Relaxed structures: HfZrN2O

One point defect at a time was put into HfZrN2O: N vacancy (site 4 of 6); Hf vacancy (site 1 of 3). The perfect cell has 30 atoms. Its lattice was held, and the atoms relaxed.

HfZrN2O (Cm), relaxed in r2SCAN (VASP):
{"group": "Cm", "cell": {"a": 13.687, "b": 3.265, "c": 8.175, "beta": 100.64}, "sites": [["Hf", "2a", 0.0304, 0, 0.8096], ["Hf", "2a", 0.3045, 0, 0.8677], ["Hf", "2a", 0.469, 0.5, 0.1905], ["N", "2a", 0.0359, 0.5, 0.6592], ["N", "2a", 0.1247, 0, 0.2859], ["N", "2a", 0.1724, 0, 0.962], ["N", "2a", 0.3287, 0.5, 0.0333], ["N", "2a", 0.3747, 0.5, 0.7165], ["N", "2a", 0.4632, 0, 0.3404], ["O", "2a", 0.0015, 0.5, 0.0007], ["O", "2a", 0.2116, 0, 0.621], ["O", "2a", 0.2888, 0.5, 0.3818], ["Zr", "2a", 0.1293, 0.5, 0.4756], ["Zr", "2a", 0.195, 0.5, 0.1305], ["Zr", "2a", 0.3705, 0, 0.5252]]}

HfZrN2O (Cm), relaxed in PBEsol (VASP):
{"group": "Cm", "cell": {"a": 13.584, "b": 3.252, "c": 8.143, "beta": 100.57}, "sites": [["Hf", "2a", 0.0303, 0, 0.8096], ["Hf", "2a", 0.3048, 0, 0.8676], ["Hf", "2a", 0.4691, 0.5, 0.1906], ["N", "2a", 0.035, 0.5, 0.6582], ["N", "2a", 0.1256, 0, 0.2857], ["N", "2a", 0.1723, 0, 0.9624], ["N", "2a", 0.3286, 0.5, 0.0336], ["N", "2a", 0.3738, 0.5, 0.7163], ["N", "2a", 0.4642, 0, 0.3415], ["O", "2a", 0.0011, 0.5, 0.0005], ["O", "2a", 0.2113, 0, 0.6209], ["O", "2a", 0.2891, 0.5, 0.3816], ["Zr", "2a", 0.1293, 0.5, 0.4751], ["Zr", "2a", 0.1948, 0.5, 0.1308], ["Zr", "2a", 0.3705, 0, 0.5256]]}

A neutral N vacancy (site 4 of 6) in HfZrN2O (Cm), 30-atom cell, relaxed in r2SCAN (VASP):
29
Lattice="0 -6.5293 0 6.8437 -1.6323 -0.0066 -1.502 3.2647 8.0358" pbc="T T T"
O 0.048 -1.603 0.031
N 4.455 -4.869 0.316
N 4.425 -1.654 0.339
Hf 2.522 -4.845 1.042
Hf 2.458 -1.678 1.037
Hf 6.16 -4.907 1.538
Hf 6.111 -1.649 1.462
N 1.304 -3.27 2.246
N 5.888 -6.568 2.721
N 5.866 -3.247 2.73
O 3.324 -4.935 3.027
O 3.297 -1.59 3.021
Zr 1.03 -4.865 3.853
Zr 1.034 -1.67 3.855
Zr 4.292 -3.266 4.213
Zr 4.296 0 4.185
O 1.972 0.001 4.882
O 1.979 -3.267 5.005
N -0.502 -1.626 5.317
N -0.492 1.634 5.32
N 4.046 -1.625 5.748
N 4.059 -4.901 5.766
Hf -0.789 -3.261 6.519
Hf -0.817 0.003 6.511
Zr 2.881 0.001 6.918
Zr 2.895 -3.262 6.99
N 0.908 -0.004 7.712
N 0.878 -3.25 7.84
O 5.297 -3.282 8.016

A neutral N vacancy (site 4 of 6) in HfZrN2O (Cm), 30-atom cell, relaxed in PBEsol (VASP):
29
Lattice="0 -6.5043 0 6.7919 -1.6261 -0.0048 -1.4885 3.2522 8.0061" pbc="T T T"
O 0.06 -1.598 0.037
N 4.423 -4.849 0.313
N 4.391 -1.649 0.337
Hf 2.497 -4.827 1.041
Hf 2.43 -1.671 1.034
Hf 6.11 -4.889 1.54
Hf 6.069 -1.643 1.453
N 1.305 -3.259 2.244
N 5.855 -6.548 2.721
N 5.834 -3.231 2.73
O 3.307 -4.912 3.019
O 3.275 -1.587 3.013
Zr 1.024 -4.843 3.839
Zr 1.03 -1.668 3.84
Zr 4.263 -3.253 4.2
Zr 4.266 0 4.176
O 1.959 0.003 4.853
O 1.955 -3.256 4.989
N -0.507 -1.615 5.289
N -0.498 1.624 5.292
N 4.019 -4.881 5.747
N 3.999 -1.62 5.726
Hf -0.776 -3.247 6.49
Hf -0.819 0.003 6.495
Zr 2.863 0.002 6.891
Zr 2.88 -3.25 6.965
N 0.905 -0.005 7.682
N 0.879 -3.236 7.805
O 5.263 -3.269 7.988

A neutral Hf vacancy (site 1 of 3) in HfZrN2O (Cm), 30-atom cell, relaxed in r2SCAN (VASP):
29
Lattice="0 -6.5293 0 6.8437 -1.6323 -0.0066 -1.502 3.2647 8.0358" pbc="T T T"
N 4.53 -4.928 0.201
N 4.426 -1.674 0.4
Hf 2.637 -4.938 0.986
Hf 2.458 -1.671 1.105
Hf 6.298 -1.828 1.357
N 1.425 0.022 2.191
N 1.324 -3.248 2.271
N 5.946 -3.046 2.893
O 3.466 -4.821 3.016
O 3.284 -1.677 3.099
N 5.979 -0.329 3.34
Zr 1.29 -4.762 3.602
Zr 0.986 -1.578 3.855
Zr 4.42 -3.176 4.239
Zr 3.951 0.021 4.205
N -0.724 -4.713 4.511
O 1.933 0.072 4.95
O 1.708 -3.242 5.092
N -0.509 -1.453 5.483
N 4.083 -4.861 5.724
N 4.087 -1.551 5.717
Hf -0.669 -3.253 6.348
Zr 2.849 -3.327 6.995
Zr 2.85 -0.004 7.016
Hf -1.163 -0.202 7.11
N 0.907 -3.309 7.724
N 0.843 -0.027 7.719
O 5.309 -3.579 7.917
O -1.441 1.788 7.882

A neutral Hf vacancy (site 1 of 3) in HfZrN2O (Cm), 30-atom cell, relaxed in PBEsol (VASP):
29
Lattice="0 -6.5043 0 6.7919 -1.6261 -0.0048 -1.4885 3.2522 8.0061" pbc="T T T"
N 4.525 -4.891 0.208
N 4.405 -1.649 0.404
Hf 2.626 -4.89 1.001
Hf 2.443 -1.657 1.098
Hf 6.271 -1.783 1.354
N 1.452 0.027 2.208
N 1.311 -3.245 2.276
N 5.924 -3.051 2.861
O 3.45 -4.777 3.013
O 3.243 -1.711 3.099
N 5.911 -0.397 3.302
Zr 1.249 -4.769 3.602
Zr 0.984 -1.588 3.837
Zr 4.414 -3.173 4.233
Zr 3.89 0.015 4.158
N -0.759 1.749 4.479
O 1.911 0.077 4.947
O 1.533 -3.265 5.145
N -0.5 -1.411 5.448
N 4.069 -4.832 5.691
N 4.016 -1.569 5.692
Hf -0.586 -3.247 6.287
Zr 2.841 -3.299 6.979
Zr 2.858 0.013 6.987
Hf -1.153 -0.188 7.068
N 0.911 -3.269 7.728
N 0.854 -0.01 7.686
O -1.411 1.806 7.833
O 5.286 -3.553 7.882
